Relaxed structures: Nb2CO

Films of Nb2CO with (11-20) faces were cut to different thicknesses. Each has the bulk's composition, and bare surfaces. The in-plane lattice was held at the bulk's, and all atoms relaxed.

The (11-20) surface of Nb2CO (P-6m2), 4.5 Å film, relaxed in PBE (Quantum ESPRESSO):
12
Lattice="5.8879 0 0 0 5.1733 0 0 0 15.987" pbc="T T F"
Nb 1.381 0.972 6.596
Nb 4.507 0.972 6.596
C 0 2.519 6.619
O 2.944 2.482 6.66
C 0 0.018 7.993
Nb 1.403 3.439 7.993
Nb 4.485 3.439 7.993
O 2.944 5.081 7.993
O 2.944 2.482 9.327
Nb 1.381 0.972 9.391
Nb 4.507 0.972 9.391
C 0 2.519 9.368

The (11-20) surface of Nb2CO (P-6m2), 6.0 Å film, relaxed in PBE (Quantum ESPRESSO):
16
Lattice="5.8879 0 0 0 5.1733 0 0 0 17.4804" pbc="T T F"
Nb 1.389 0.976 6.605
Nb 4.499 0.976 6.605
C 0 2.489 6.641
O 2.944 2.463 6.7
C 0 0.019 7.976
Nb 1.416 3.449 7.967
Nb 4.472 3.449 7.967
O 2.944 5.147 7.977
Nb 1.416 0.863 9.514
Nb 4.472 0.863 9.514
C 0 2.606 9.504
O 2.944 2.56 9.504
C 0 5.075 10.84
O 2.944 5.05 10.781
Nb 1.389 3.563 10.875
Nb 4.499 3.563 10.875

The (11-20) surface of Nb2CO (P-6m2), 7.5 Å film, relaxed in PBE (Quantum ESPRESSO):
20
Lattice="5.8879 0 0 0 5.1733 0 0 0 18.9739" pbc="T T F"
Nb 1.393 0.968 6.597
Nb 4.495 0.968 6.597
C 0 2.476 6.646
O 2.944 2.46 6.71
C 0 0.005 7.969
Nb 1.408 3.453 7.974
Nb 4.48 3.453 7.974
O 2.944 5.141 8.004
Nb 1.435 0.869 9.487
Nb 4.453 0.869 9.487
C 0 2.628 9.487
O 2.944 2.619 9.487
C 0 0.005 11.005
Nb 1.408 3.453 11
Nb 4.48 3.453 11
O 2.944 5.141 10.97
C 0 2.476 12.328
O 2.944 2.46 12.264
Nb 1.393 0.968 12.377
Nb 4.495 0.968 12.377

The (11-20) surface of Nb2CO (P-6m2), 9.0 Å film, relaxed in PBE (Quantum ESPRESSO):
24
Lattice="5.8879 0 0 0 5.1733 0 0 0 20.4674" pbc="T T F"
Nb 1.392 0.962 6.592
Nb 4.496 0.962 6.592
C 0 2.477 6.624
O 2.944 2.446 6.702
C 0 0.009 7.978
Nb 1.406 3.452 7.956
Nb 4.482 3.452 7.956
O 2.944 5.139 8.026
Nb 1.423 0.874 9.491
Nb 4.465 0.874 9.491
C 0 2.617 9.478
O 2.944 2.604 9.502
C 0 0.03 10.99
O 2.944 0.017 10.965
Nb 1.423 3.461 10.976
Nb 4.465 3.461 10.976
O 2.944 2.552 12.442
Nb 1.406 0.865 12.511
Nb 4.482 0.865 12.511
C 0 2.595 12.489
O 2.944 5.033 13.766
C 0 5.063 13.843
Nb 1.392 3.548 13.875
Nb 4.496 3.548 13.875
